Relaxed structures: PdNiGe

The amount of Fe in PdNiGe was varied, by putting it in place of one Ni atom in cells of 24 and 12 atoms. In each cell the atoms and the lattice relaxed.

Fe substituting for Ni in PdNiGe (P4/nmm), 12.5% Fe, relaxed in r2SCAN:
{"group": "I-4m2", "cell": {"a": 7.212, "c": 12.463}, "sites": [["Fe", "2a", 0, 0, 0], ["Ge", "8i", 0, 0.2445, 0.12], ["Ge", "8i", 0, 0.247, 0.6224], ["Ni", "2b", 0, 0, 0.5], ["Ni", "4f", 0, 0.5, 0.5002], ["Ni", "8g", 0.2469, 0.2469, 0.5], ["Pd", "8i", 0, 0.2542, 0.3187], ["Pd", "8i", 0, 0.2558, 0.8196]]}

Fe substituting for Ni in PdNiGe (P4/nmm), 12.5% Fe, relaxed in PBEsol:
{"group": "I-4m2", "cell": {"a": 7.158, "c": 12.447}, "sites": [["Fe", "2a", 0, 0, 0], ["Ge", "8i", 0, 0.2447, 0.1209], ["Ge", "8i", 0, 0.2467, 0.6233], ["Ni", "2b", 0, 0, 0.5], ["Ni", "4f", 0, 0.5, 0.5003], ["Ni", "8g", 0.247, 0.247, 0.5], ["Pd", "8i", 0, 0.2545, 0.3188], ["Pd", "8i", 0, 0.2556, 0.8197]]}

Fe substituting for Ni in PdNiGe (P4/nmm), 12.5% Fe, relaxed in r2SCAN+rVV10:
{"group": "I-4m2", "cell": {"a": 7.18, "c": 12.433}, "sites": [["Fe", "2a", 0, 0, 0], ["Ge", "8i", 0, 0.2448, 0.1203], ["Ge", "8i", 0, 0.247, 0.6226], ["Ni", "2b", 0, 0, 0.5], ["Ni", "4f", 0, 0.5, 0.5002], ["Ni", "8g", 0.247, 0.247, 0.5], ["Pd", "8i", 0, 0.2541, 0.3188], ["Pd", "8i", 0, 0.2557, 0.8196]]}

Fe substituting for Ni in PdNiGe (P4/nmm), 12.5% Fe, relaxed in HSE06:
{"group": "I-4m2", "cell": {"a": 7.168, "c": 12.503}, "sites": [["Fe", "2a", 0, 0, 0], ["Ge", "8i", 0, 0.2431, 0.1193], ["Ge", "8i", 0, 0.2468, 0.6217], ["Ni", "2b", 0, 0, 0.5], ["Ni", "4f", 0, 0.5, 0.0001], ["Ni", "8g", 0.247, 0.247, 0.5], ["Pd", "8i", 0, 0.2537, 0.3178], ["Pd", "8i", 0, 0.2564, 0.8186]]}

Fe substituting for Ni in PdNiGe (P4/nmm), 25% Fe, spin-polarized, relaxed in r2SCAN:
{"group": "I-42m", "cell": {"a": 5.114, "c": 12.556}, "sites": [["Fe", "2a", 0, 0, 0], ["Ge", "8i", 0.2458, 0.2458, 0.6234], ["Ni", "2b", 0, 0, 0.5], ["Ni", "4c", 0, 0.5, 0], ["Pd", "8i", 0.2488, 0.2488, 0.8195]]}

Fe substituting for Ni in PdNiGe (P4/nmm), 25% Fe, spin-polarized, relaxed in PBEsol:
{"group": "I-42m", "cell": {"a": 5.045, "c": 12.549}, "sites": [["Fe", "2a", 0, 0, 0], ["Ge", "8i", 0.2428, 0.2428, 0.1222], ["Ni", "2b", 0, 0, 0.5], ["Ni", "4c", 0, 0.5, 0], ["Pd", "8i", 0.2387, 0.2387, 0.3183]]}

Fe substituting for Ni in PdNiGe (P4/nmm), 25% Fe, spin-polarized, relaxed in r2SCAN+rVV10:
{"group": "I-42m", "cell": {"a": 5.091, "c": 12.522}, "sites": [["Fe", "2a", 0, 0, 0], ["Ge", "8i", 0.2459, 0.2459, 0.6236], ["Ni", "2b", 0, 0, 0.5], ["Ni", "4c", 0, 0.5, 0], ["Pd", "8i", 0.2487, 0.2487, 0.8195]]}

Fe substituting for Ni in PdNiGe (P4/nmm), 25% Fe, spin-polarized, relaxed in HSE06:
{"group": "I-42m", "cell": {"a": 5.096, "c": 12.615}, "sites": [["Fe", "2a", 0, 0, 0], ["Ge", "8i", 0.2424, 0.2424, 0.6239], ["Ni", "2b", 0, 0, 0.5], ["Ni", "4c", 0, 0.5, 0], ["Pd", "8i", 0.2471, 0.2471, 0.8187]]}
